Relaxed structures: HfTi3As2P2

Films of HfTi3As2P2 with (11-20) faces were cut to different thicknesses. Each has the bulk's composition, and bare surfaces. The in-plane lattice was held at the bulk's, and all atoms relaxed.

The (11-20) surface of HfTi3As2P2 (P3m1), 3.6 Å film, relaxed in r2SCAN:
16
Lattice="12.0371 0 0 0 6.2318 0 0 0 14.7783" pbc="T T F"
As 1.772 2.058 6.06
As 7.644 2.092 6.126
P 4.694 5.181 6.316
P 10.575 5.21 6.265
Hf 0.145 0.519 7.411
Ti 3.237 0.504 7.393
Ti 6.155 0.52 7.374
Ti 9.131 0.535 7.39
Hf 0.145 3.635 7.367
Ti 3.237 3.62 7.385
Ti 6.155 3.635 7.405
Ti 9.131 3.651 7.389
P 4.694 2.065 8.462
P 10.575 2.094 8.513
As 1.772 5.173 8.718
As 7.644 5.208 8.653

The (11-20) surface of HfTi3As2P2 (P3m1), 3.6 Å film, relaxed in PBEsol:
16
Lattice="11.9719 0 0 0 6.1593 0 0 0 14.7783" pbc="T T F"
As 1.745 1.802 6.07
As 7.597 2.241 6.136
P 4.673 4.971 6.333
P 10.535 5.353 6.281
Hf 0.148 3.596 7.108
Ti 6.124 0.512 7.183
Ti 3.209 3.39 7.343
Ti 3.209 0.31 7.435
Ti 9.087 0.72 7.399
Ti 9.087 3.8 7.379
Ti 6.124 3.591 7.595
Hf 0.148 0.517 7.67
P 4.673 1.891 8.446
P 10.535 2.274 8.498
As 7.597 5.32 8.642
As 1.745 4.882 8.708

The (11-20) surface of HfTi3As2P2 (P3m1), 5.3 Å film, relaxed in r2SCAN:
24
Lattice="12.0371 0 0 0 6.2318 0 0 0 16.5567" pbc="T T F"
As 1.763 1.3 6.291
P 10.61 5.25 6.336
As 7.641 2.817 6.359
P 4.691 5.169 6.397
Hf 0.006 3.229 6.651
Ti 6.013 0.911 6.765
Ti 9.27 0.955 6.796
Ti 3.354 3.208 6.772
Ti 3.327 0.129 8.278
Hf 0.07 0.174 8.278
P 4.687 2.063 8.278
P 10.612 2.139 8.278
Ti 6.076 3.981 8.278
Ti 9.232 4.031 8.278
As 1.719 4.33 8.278
As 7.64 6.026 8.278
Ti 6.013 0.911 9.792
Ti 9.27 0.955 9.76
Ti 3.354 3.208 9.784
Hf 0.006 3.229 9.905
As 7.641 2.817 10.198
P 4.691 5.169 10.16
P 10.61 5.25 10.221
As 1.763 1.3 10.266

The (11-20) surface of HfTi3As2P2 (P3m1), 5.3 Å film, relaxed in PBEsol:
24
Lattice="11.9719 0 0 0 6.1593 0 0 0 16.5567" pbc="T T F"
As 1.763 1.242 6.345
P 10.544 5.179 6.333
As 7.599 2.825 6.424
P 4.666 5.113 6.391
Hf 0.005 3.166 6.654
Ti 5.974 0.919 6.755
Ti 9.224 0.955 6.779
Ti 3.348 3.155 6.761
Hf 0.05 0.14 8.278
Ti 3.318 0.11 8.278
P 4.666 2.042 8.278
P 10.538 2.111 8.278
Ti 6.022 3.974 8.278
Ti 9.193 4.02 8.278
As 1.722 4.246 8.278
As 7.597 5.999 8.278
Ti 5.974 0.919 9.802
Ti 9.224 0.955 9.778
Ti 3.348 3.155 9.795
Hf 0.005 3.166 9.902
As 7.599 2.825 10.132
As 1.763 1.242 10.212
P 4.666 5.113 10.165
P 10.544 5.179 10.223

The (11-20) surface of HfTi3As2P2 (P3m1), 7.1 Å film, relaxed in r2SCAN:
32
Lattice="12.0371 0 0 0 6.2318 0 0 0 18.335" pbc="T T F"
As 1.771 1.324 6.297
P 4.7 5.176 6.335
P 10.589 5.224 6.255
As 7.639 2.792 6.384
Hf 12.023 3.208 6.729
Ti 3.381 3.209 6.841
Ti 6.004 0.918 6.865
Ti 9.271 0.948 6.861
Hf 0.052 0.092 8.1
Ti 3.34 0.066 8.131
Ti 6.053 4.073 8.14
Ti 9.256 4.104 8.129
As 1.733 4.254 8.325
P 4.685 2.075 8.426
P 10.596 2.113 8.41
As 7.65 6.122 8.368
P 4.685 5.191 9.909
P 10.596 5.229 9.925
As 1.733 1.138 10.01
As 7.65 3.006 9.967
Ti 6.053 0.957 10.195
Ti 9.256 0.988 10.206
Hf 0.052 3.208 10.235
Ti 3.34 3.182 10.204
Ti 3.381 0.093 11.494
Ti 6.004 4.034 11.47
Ti 9.271 4.064 11.474
Hf 12.023 0.092 11.606
P 4.7 2.061 12
As 1.771 4.44 12.038
As 7.639 5.908 11.951
P 10.589 2.109 12.08

The (11-20) surface of HfTi3As2P2 (P3m1), 7.1 Å film, relaxed in PBEsol:
32
Lattice="11.9719 0 0 0 6.1593 0 0 0 18.335" pbc="T T F"
P 4.675 5.12 6.347
P 10.523 5.16 6.262
As 1.772 1.274 6.36
As 7.597 2.795 6.455
Hf 11.957 3.154 6.741
Ti 3.37 3.16 6.847
Ti 5.971 0.921 6.876
Ti 9.224 0.945 6.867
Hf 0.038 0.073 8.12
Ti 9.214 4.074 8.141
Ti 3.33 0.054 8.15
Ti 6.007 4.045 8.159
As 1.733 4.188 8.344
P 4.66 2.053 8.435
P 10.528 2.087 8.419
As 7.609 6.067 8.391
As 7.609 2.988 9.944
P 4.66 5.133 9.9
P 10.528 5.167 9.916
As 1.733 1.108 9.991
Ti 6.007 0.965 10.176
Ti 9.214 0.995 10.194
Ti 3.33 3.134 10.185
Hf 0.038 3.152 10.215
Ti 3.37 0.08 11.488
Ti 5.971 4 11.459
Ti 9.224 4.025 11.468
Hf 11.957 0.075 11.594
As 7.597 5.874 11.88
P 4.675 2.04 11.988
As 1.772 4.354 11.975
P 10.523 2.08 12.073

The (11-20) surface of HfTi3As2P2 (P3m1), 8.9 Å film, relaxed in r2SCAN:
40
Lattice="12.0371 0 0 0 6.2318 0 0 0 20.1133" pbc="T T F"
As 1.768 1.28 6.266
As 7.629 2.826 6.35
P 4.706 5.174 6.348
P 10.591 5.219 6.269
Hf 0.018 3.211 6.659
Ti 6.03 0.908 6.799
Ti 9.235 0.928 6.781
Ti 3.37 3.203 6.763
Hf 0.048 0.103 8.124
Ti 3.347 0.112 8.128
Ti 9.235 4.049 8.106
Ti 6.049 4.047 8.166
P 4.695 2.081 8.313
P 10.588 2.102 8.271
As 1.75 4.261 8.289
As 7.654 6.113 8.356
As 1.749 1.065 10.057
Ti 5.995 1.051 10.057
Ti 9.312 1.096 10.057
Ti 3.39 3.109 10.057
As 7.657 3.111 10.057
Hf 12.025 3.152 10.057
P 4.68 5.2 10.057
P 10.571 5.228 10.057
P 4.695 2.081 11.801
P 10.588 2.102 11.843
As 1.75 4.261 11.824
As 7.654 6.113 11.758
Ti 6.049 4.047 11.947
Hf 0.048 0.103 11.989
Ti 3.347 0.112 11.985
Ti 9.235 4.049 12.008
Ti 6.03 0.908 13.314
Ti 9.235 0.928 13.332
Ti 3.37 3.203 13.35
Hf 0.018 3.211 13.454
As 1.768 1.28 13.848
As 7.629 2.826 13.764
P 4.706 5.174 13.766
P 10.591 5.219 13.845

The (11-20) surface of HfTi3As2P2 (P3m1), 8.9 Å film, relaxed in PBEsol:
40
Lattice="11.9719 0 0 0 6.1593 0 0 0 20.1133" pbc="T T F"
P 10.528 5.155 6.292
As 1.768 1.224 6.35
As 7.585 2.832 6.439
P 4.682 5.114 6.373
Hf 0.029 3.159 6.682
Ti 6.003 0.908 6.82
Ti 9.177 0.923 6.794
Ti 3.35 3.154 6.78
Ti 9.2 4.039 8.149
Hf 0.028 0.075 8.17
Ti 3.343 0.081 8.176
Ti 6.001 4.033 8.214
P 4.67 2.059 8.33
P 10.519 2.079 8.283
As 1.749 4.196 8.322
As 7.611 6.061 8.39
As 1.751 1.037 10.057
Ti 5.957 1.039 10.057
Ti 9.267 1.084 10.057
Ti 3.377 3.077 10.057
As 7.617 3.094 10.057
Hf 11.953 3.108 10.057
P 4.655 5.143 10.057
P 10.495 5.159 10.057
As 7.611 6.061 11.724
P 4.67 2.059 11.783
P 10.519 2.079 11.831
As 1.749 4.196 11.792
Hf 0.028 0.075 11.943
Ti 3.343 0.081 11.938
Ti 6.001 4.033 11.9
Ti 9.2 4.039 11.964
Ti 6.003 0.908 13.293
Ti 9.177 0.923 13.319
Ti 3.35 3.154 13.333
Hf 0.029 3.159 13.432
As 7.585 2.832 13.674
P 4.682 5.114 13.74
As 1.768 1.224 13.763
P 10.528 5.155 13.822
